Crystal record: Eu6Os7Ga16 (Fm-3m)

The starting structure is that of Sc6Os7Ga16 (Fm-3m), with Sc replaced by Eu.

Method
VASP relaxed the atoms and the lattice in PBE+U, with PBE PAW potentials (Ga_d, Eu, Os), a 520 eV cutoff, Gaussian smearing of 0.1 eV, U = 6 eV on Eu f and 4×4×4 k-points along the computed cell's own vectors. The spins are collinear and spin–orbit coupling is left out, so no moment has an orbital part. An atom's moment is the part within a sphere round it, so the atoms' moments needn't add up to the cell's. In a test, a search of spin orders like the one below ended with antiparallel spins for three in four known antiferromagnets, and with parallel ones for seven in eight ferromagnets.

Computing times, on virtual CPUs of a shared Intel Xeon server
Method | k-points | Work | Runs | Total CPU time
PBE+U (VASP) | 4×4×4 | 1 cell of 29 atoms, relaxed | 6 | 59 h
A total includes any relaxation, mostly from another method's geometry, and further runs for band edges, spin states, other properties or references, whose cells and meshes can differ.

The PBE+U formation energy is against the pure elements, each relaxed by the same method, and has no fitted corrections. In a test on known compounds, such values lay typically 0.05 eV per atom from measured enthalpies, and over 0.18 in one case of ten. It doesn't show whether the crystal is stable against other compounds.

Results
Property | Method and value
Net spin moment of the 29-atom cell | PBE+U gives 42.51 μB
Formation energy | PBE+U gives −0.201 eV/atom
Volume | PBE+U gives 18.56 Å³ per atom

In PBE+U the state given has parallel spins, and no gap or one of under 0.1 eV. Its spins started with sizes of 7 μB on Eu. The crystal was first relaxed from a start with parallel spins, and two other patterns of signs were then tried at that geometry. The first state is the one given. The nearest other had antiparallel spins that don't cancel, with a net moment of 28.57 μB for this cell, and lay 12 meV per atom of Eu above it. An order that wasn't tried may lie lower. The relaxation kept the symmetry of the atoms and their starting spins. Any distortions of under 0.02 Å were then averaged out.

Structure
The crystal is cubic, Fm-3m (No. 225), with a = 12.912 Å. These and the sites are of the conventional cell, and the computed one has 29 atoms.

Element | Site | Position | Spin moment in PBE+U (μB)
Ga | 32f | 0.1198, 0.1198, 0.1198 | −0.01
Ga | 32f | 0.1707, 0.1707, 0.3293 | 0.00
Eu | 24e | 0, 0, 0.2880 | 6.72
Os | 4a | 0, 0, 0 | −0.03
Os | 24d | 0, 1/4, 1/4 | −0.11